Crystal record: Rb2NbSeBr4Cl (I4mm)

Rb2NbSeBr4Cl was derived from Rb2NbSeCl5 (I4mm) by replacing 80% of the Cl by Br in an ordered pattern.

We optimised the atoms and lattice with plane-wave r2SCAN in our DFT code, keeping the symmetry. We then ran the hybrid HSE06 (our DFT code) on the result. For comparison we relaxed it with PBEsol (our DFT code).

Computing times, on virtual CPUs of a shared AMD EPYC server
Method | k-points | One run
r2SCAN (our DFT code) | 5×5×5 | 70 s on 1 CPU
PBEsol (our DFT code) | 5×5×5 | 36 s on 1 CPU
r2SCAN+D3(BJ)-ATM (our DFT code) | 5×5×5 | 36 s on 1 CPU
DD-RSH-CAM (VASP) | 3×3×3 | not given
HSE06 (our DFT code) | 3×3×3 | 51 s on 1 CPU
One run is the wall time to compute the 9-atom cell from scratch, at fixed geometry with those k-points, plus any analysis of its bands, orbitals and charges, which differs between methods. One run of DD-RSH-CAM (VASP) leaves out the run for its permittivity.

The formation energy's elemental references include the Br2 molecule.

The crystal is tetragonal (I4mm). Its primitive cell in POSCAR format:
Rb2NbSeBr4Cl
1.0
-3.7288 3.7288 5.2605
3.7288 -3.7288 5.2605
3.7288 3.7288 -5.2605
Cl Br Se Rb Nb
1 4 1 2 1
Direct
0.4733 0.4733 0
0.4967 0.4967 0.4885
0.4967 0.0082 0
0.0082 0.0082 0.5115
0.0082 0.4967 0
0.0081 0.0081 0
0.5012 0.0012 0.5
0.0012 0.5012 0.5
0.2289 0.2289 0

Nb has 4 Br at 2.59, 1 Cl at 2.57 and 1 Se at 2.32 Å.

Method | Band gap (eV) | Formation energy (eV/atom) | Volume per atom (Å³) | Long-wavelength refractive index
r2SCAN | 1.48 | −1.607 | 32.51 | 1.95
HSE06 | 2.18 | n/a | n/a | n/a
PBEsol | 1.10 | −1.406 | 30.94 | n/a

In r2SCAN the gap is nearly direct; the valence edge is mainly Br p and Se p; the conduction edge is mainly Nb d. The hybrid DD-RSH-CAM in the program VASP disagrees on the band gap, giving 3.30 eV. MN12-L in the program VASP has no result, as it failed a test of convergence.

At 0 K, r2SCAN finds a vibration that is very soft or unstable. Its r2SCAN energy of mixing from Rb2NbSeCl5 and Rb2NbSeBr5 in the I4mm structure is +7 meV/atom.